Crystal record: MgZr4N5 (I4/m)

This crystal was built from MgHf4N5 (I4/m) by replacing Hf by Zr.

The geometry is from r2SCAN (VASP, 520 eV cutoff) under symmetry constraints. Values from the machine-learned potential MACE-MPA-0 follow a separate relaxation.

Computing times, on virtual CPUs of a shared Intel Xeon server
Method | k-points | One run
r2SCAN (VASP) | 8×8×8 | not given
r2SCAN (GPAW) | 8×8×8 | 9.3 min on 8 CPUs
MS-B86bl (VASP) | 8×8×8 | not given
MACE-MPA-0 | n/a | under 1 s on 1 CPU
One run is the wall time to compute the 10-atom cell from scratch, at fixed geometry with those k-points, plus any analysis of its bands, orbitals and charges, which differs between methods.

The density of states is a broadened average over interpolated bands, and can be 20% or more from the value at the Fermi level itself.

Property | Method and value
Formation energy (eV/atom) | r2SCAN gives −1.883, MACE-MPA-0 gives −1.618
Volume per atom (Å³) | r2SCAN gives 11.76, MACE-MPA-0 gives 11.89
Bulk modulus (GPa) | MACE-MPA-0 gives 215
Density of states within 0.4 eV of E_F (states/eV per atom) | r2SCAN gives 0.22

It has no band gap in r2SCAN, and the states at the Fermi level are mainly Zr d.

At 0 K, MACE-MPA-0 finds no imaginary vibration in a supercell of 80 atoms.

data_MgZr4N5
_symmetry_space_group_name_H-M 'I4/m'
_symmetry_Int_Tables_number 87
_cell_length_a 7.197
_cell_length_b 7.197
_cell_length_c 4.539
_cell_angle_alpha 90
_cell_angle_beta 90
_cell_angle_gamma 90
loop_
_atom_site_label
_atom_site_fract_x
_atom_site_fract_y
_atom_site_fract_z
N1 0 0 0.5
N2 0.2972 0.0961 0
Mg1 0 0 0
Zr1 0.2016 0.3957 0